Crystal record: BaGeS2 (Pm)

BaGeS2 was built from BaSnS2 (Pm) by replacing Sn by Ge.

Method
The geometry is from r2SCAN (VASP, 520 eV cutoff) under symmetry constraints. Values from the hybrid HSE06 (VASP) follow a separate relaxation.

Computing times, on virtual CPUs of a shared Intel Xeon server
Method | k-points | One run
r2SCAN (VASP) | 7×6×5 | not given
GLLB-SC (GPAW) | 7×6×5 | 51 s on 2 CPUs
HSEsol (VASP) | 4×4×3 | not given
HSE06 (VASP) | 4×4×3 | not given
One run is the wall time to compute the 4-atom cell from scratch, at fixed geometry with those k-points, plus any analysis of its bands, orbitals and charges, which differs between methods. Semilocal runs correct the energies, forces and stresses of HSE06 (VASP) for a coarse k-mesh, and a single run's time leaves them out.

The formation energy's elemental references include the S8 molecule. A mobility here is the drift mobility that phonons alone allow, with no impurities, defects or alloy disorder; a Hall mobility can be 0.6 to 2 times that. It is from the Boltzmann equation at the r2SCAN geometry, with bands fitted to a separate HSE06 run and spin–orbit coupling added. The phonons and couplings are PBEsol's, as the program for them takes no meta-GGA. The phonons are adjusted to match the speeds of sound and zone-centre vibrations of r2SCAN (VASP), and PBEsol's permittivity is lowered by a rule tuned to measured ones. In tests with r2SCAN the mobility was 0.7 to 1.2 times the highest measured one for the purest crystals (Si, Ge, GaAs and InP). Across 33 crystals this ratio was typically 1.3, as it was with PBEsol, and between 0.8 and 5 in four cases out of five. A change of under about 10% can be numerical. The HSE06 k-mesh is coarse, which can put its gap about 0.05 eV off.

Structure
The crystal is monoclinic (Pm). Its primitive cell in extended XYZ format, in Å:
4
Lattice="4.4527 0 -0.076 0 4.1647 0 -1.5994 0 5.7333" pbc="T T T"
S 0.426 0 3.114
S 2.15 2.082 0.668
Ge 1.84 2.082 2.905
Ba 2.795 0 5.562

Properties
Method | Band gap (eV) | Formation energy (eV/atom) | Volume per atom (Å³) | Electron mobility at 300 K (mean over directions), in cm²/(V s)
r2SCAN | 1.27 | −1.383 | 26.45 | 34.5
HSE06 | 1.62 | −1.282 | 26.29 | n/a

In r2SCAN the gap is direct; the valence edge is mainly S p and Ge s; the conduction edge is mainly Ge p. GLLB-SC in the program GPAW disagrees on the band gap, giving 2.05 eV.

Stability
At 0 K, r2SCAN finds no imaginary vibration at the zone centre, though the machine-learned potential PET-OMAD-S finds it unstable, with imaginary vibration in a supercell of 32 atoms (down to 71i cm⁻¹).